Crystal record: Mn2CoPdSb2 (R3m)

Mn2CoPdSb2 was derived from Mn2CoCuSb2 (R3m; itself made from CuMnSb by substitution) by replacing Cu by Pd.

The geometry is from PBE (GPAW, 650 eV cutoff) under symmetry constraints. Values from the machine-learned potential PET-OMat-S follow a separate relaxation.

Computing times, on virtual CPUs of a shared server
Method | k-points | One run
PBE (GPAW) | 10×10×10 | 9 min on 8 CPUs
PET-OMat-S | n/a | under 1 s on 1 CPU
One run is the wall time to compute the 6-atom cell from scratch, at fixed geometry with those k-points, plus any analysis of its bands, orbitals and charges, which differs between methods.

The density of states is a broadened average over interpolated bands, and can be 20% or more from the value at the Fermi level itself. The formation energy's elemental references include antiferromagnetic fcc Mn. The spins were started parallel, and another order may lie lower.

Formation energy (eV/atom): PBE gives −0.149, PET-OMat-S gives −0.180
Spin moment per atom (μB): PBE gives 1.20
Volume per atom (Å³): PBE gives 18.13, PET-OMat-S gives 18.20
Bulk modulus (GPa): PET-OMat-S gives 106
Density of states at E_F (states/eV per atom): PBE gives 0.46

It has no band gap in PBE, and the states at the Fermi level are mainly Mn d and Co d.

At 0 K, PET-OMat-S finds no imaginary vibration in a supercell of 24 atoms.

The crystal is trigonal (R3m). Its primitive cell in POSCAR format:
Mn2CoPdSb2
1.0
-2.1136 -3.6608 0
2.1136 -3.6608 0
-2.1136 1.2203 7.0314
Mn Co Pd Sb
2 1 1 2
Direct
0.2537 0.4925 0.2388
0.7434 0.5133 0.7699
0.6267 0.7466 0.1199
0.1235 0.7531 0.6296
0.9949 0.0101 0.0152
0.5078 0.9844 0.4766